Relaxed structures: Cd4Zn4S7Se

In Cd4Zn4S7Se, every Zn atom was replaced by Cu or Hg. Each began in the structure of Cd4Zn4S7Se, and the atoms and the lattice relaxed within its symmetry.

Cd4Zn4S7Se (P3m1), relaxed in r2SCAN+D4+SOC (our DFT code):
{"group": "P3m1", "cell": {"a": 3.966, "c": 26.393}, "sites": [["Cd", "1a", 0, 0, 0.9901], ["Cd", "1b", "1/3", "2/3", 0.1342], ["Cd", "1b", "1/3", "2/3", 0.6282], ["Cd", "1c", "2/3", "1/3", 0.381], ["S", "1a", 0, 0, 0.3433], ["S", "1a", 0, 0, 0.5905], ["S", "1a", 0, 0, 0.8382], ["S", "1b", "1/3", "2/3", 0.2294], ["S", "1b", "1/3", "2/3", 0.7237], ["S", "1c", "2/3", "1/3", 0.4766], ["S", "1c", "2/3", "1/3", 0.9525], ["Se", "1a", 0, 0, 0.089], ["Zn", "1a", 0, 0, 0.2556], ["Zn", "1a", 0, 0, 0.5028], ["Zn", "1a", 0, 0, 0.7502], ["Zn", "1c", "2/3", "1/3", 0.8646]]}

Cd4Zn4S7Se (P3m1), relaxed in optB88-vdW (SIESTA):
{"group": "P3m1", "cell": {"a": 4.037, "c": 26.766}, "sites": [["Cd", "1a", 0, 0, 0.99], ["Cd", "1b", "1/3", "2/3", 0.1338], ["Cd", "1b", "1/3", "2/3", 0.6278], ["Cd", "1c", "2/3", "1/3", 0.3807], ["S", "1a", 0, 0, 0.3438], ["S", "1a", 0, 0, 0.591], ["S", "1a", 0, 0, 0.8385], ["S", "1b", "1/3", "2/3", 0.2292], ["S", "1b", "1/3", "2/3", 0.7234], ["S", "1c", "2/3", "1/3", 0.4763], ["S", "1c", "2/3", "1/3", 0.9532], ["Se", "1a", 0, 0, 0.0892], ["Zn", "1a", 0, 0, 0.2555], ["Zn", "1a", 0, 0, 0.5027], ["Zn", "1a", 0, 0, 0.75], ["Zn", "1c", "2/3", "1/3", 0.8648]]}

Cd4Cu4S7Se (P3m1), relaxed in PBEsol (our DFT code):
{"group": "P3m1", "cell": {"a": 3.831, "c": 26.03}, "sites": [["Cd", "1a", 0, 0, 0.9874], ["Cd", "1b", "1/3", "2/3", 0.1388], ["Cd", "1b", "1/3", "2/3", 0.6324], ["Cd", "1c", "2/3", "1/3", 0.3844], ["Cu", "1a", 0, 0, 0.2551], ["Cu", "1a", 0, 0, 0.5034], ["Cu", "1a", 0, 0, 0.7496], ["Cu", "1c", "2/3", "1/3", 0.859], ["S", "1a", 0, 0, 0.3417], ["S", "1a", 0, 0, 0.5898], ["S", "1a", 0, 0, 0.8357], ["S", "1b", "1/3", "2/3", 0.2326], ["S", "1b", "1/3", "2/3", 0.7283], ["S", "1c", "2/3", "1/3", 0.4799], ["S", "1c", "2/3", "1/3", 0.9451], ["Se", "1a", 0, 0, 0.0869]]}

Cd4Cu4S7Se (P3m1), relaxed in r2SCAN+D4+SOC (our DFT code):
{"group": "P3m1", "cell": {"a": 3.856, "c": 26.14}, "sites": [["Cd", "1a", 0, 0, 0.9874], ["Cd", "1b", "1/3", "2/3", 0.1382], ["Cd", "1b", "1/3", "2/3", 0.6322], ["Cd", "1c", "2/3", "1/3", 0.3841], ["Cu", "1a", 0, 0, 0.2551], ["Cu", "1a", 0, 0, 0.5035], ["Cu", "1a", 0, 0, 0.7499], ["Cu", "1c", "2/3", "1/3", 0.8591], ["S", "1a", 0, 0, 0.3419], ["S", "1a", 0, 0, 0.5901], ["S", "1a", 0, 0, 0.8359], ["S", "1b", "1/3", "2/3", 0.2322], ["S", "1b", "1/3", "2/3", 0.7283], ["S", "1c", "2/3", "1/3", 0.4798], ["S", "1c", "2/3", "1/3", 0.9455], ["Se", "1a", 0, 0, 0.0869]]}

Cd4Hg4S7Se (P3m1), relaxed in PBEsol (our DFT code):
{"group": "P3m1", "cell": {"a": 4.162, "c": 27.15}, "sites": [["Cd", "1a", 0, 0, 0.9957], ["Cd", "1b", "1/3", "2/3", 0.1294], ["Cd", "1b", "1/3", "2/3", 0.6236], ["Cd", "1c", "2/3", "1/3", 0.3764], ["Hg", "1a", 0, 0, 0.2532], ["Hg", "1a", 0, 0, 0.5005], ["Hg", "1a", 0, 0, 0.7476], ["Hg", "1c", "2/3", "1/3", 0.8725], ["S", "1a", 0, 0, 0.347], ["S", "1a", 0, 0, 0.5944], ["S", "1a", 0, 0, 0.8414], ["S", "1b", "1/3", "2/3", 0.2222], ["S", "1b", "1/3", "2/3", 0.717], ["S", "1c", "2/3", "1/3", 0.4696], ["S", "1c", "2/3", "1/3", 0.9665], ["Se", "1a", 0, 0, 0.0929]]}

Cd4Hg4S7Se (P3m1), relaxed in r2SCAN+D4+SOC (our DFT code):
{"group": "P3m1", "cell": {"a": 4.174, "c": 27.227}, "sites": [["Cd", "1a", 0, 0, 0.9955], ["Cd", "1b", "1/3", "2/3", 0.1294], ["Cd", "1b", "1/3", "2/3", 0.6237], ["Cd", "1c", "2/3", "1/3", 0.3764], ["Hg", "1a", 0, 0, 0.2533], ["Hg", "1a", 0, 0, 0.5007], ["Hg", "1a", 0, 0, 0.7478], ["Hg", "1c", "2/3", "1/3", 0.8722], ["S", "1a", 0, 0, 0.347], ["S", "1a", 0, 0, 0.5944], ["S", "1a", 0, 0, 0.8415], ["S", "1b", "1/3", "2/3", 0.2224], ["S", "1b", "1/3", "2/3", 0.7172], ["S", "1c", "2/3", "1/3", 0.4698], ["S", "1c", "2/3", "1/3", 0.9661], ["Se", "1a", 0, 0, 0.0927]]}

Cd4Hg4S7Se (P3m1), relaxed in optB88-vdW (SIESTA):
{"group": "P3m1", "cell": {"a": 4.247, "c": 27.63}, "sites": [["Cd", "1a", 0, 0, 0.9961], ["Cd", "1b", "1/3", "2/3", 0.1292], ["Cd", "1b", "1/3", "2/3", 0.6235], ["Cd", "1c", "2/3", "1/3", 0.3762], ["Hg", "1a", 0, 0, 0.253], ["Hg", "1a", 0, 0, 0.5002], ["Hg", "1a", 0, 0, 0.7472], ["Hg", "1c", "2/3", "1/3", 0.8725], ["S", "1a", 0, 0, 0.3474], ["S", "1a", 0, 0, 0.5946], ["S", "1a", 0, 0, 0.8413], ["S", "1b", "1/3", "2/3", 0.2223], ["S", "1b", "1/3", "2/3", 0.7168], ["S", "1c", "2/3", "1/3", 0.4695], ["S", "1c", "2/3", "1/3", 0.9668], ["Se", "1a", 0, 0, 0.0932]]}
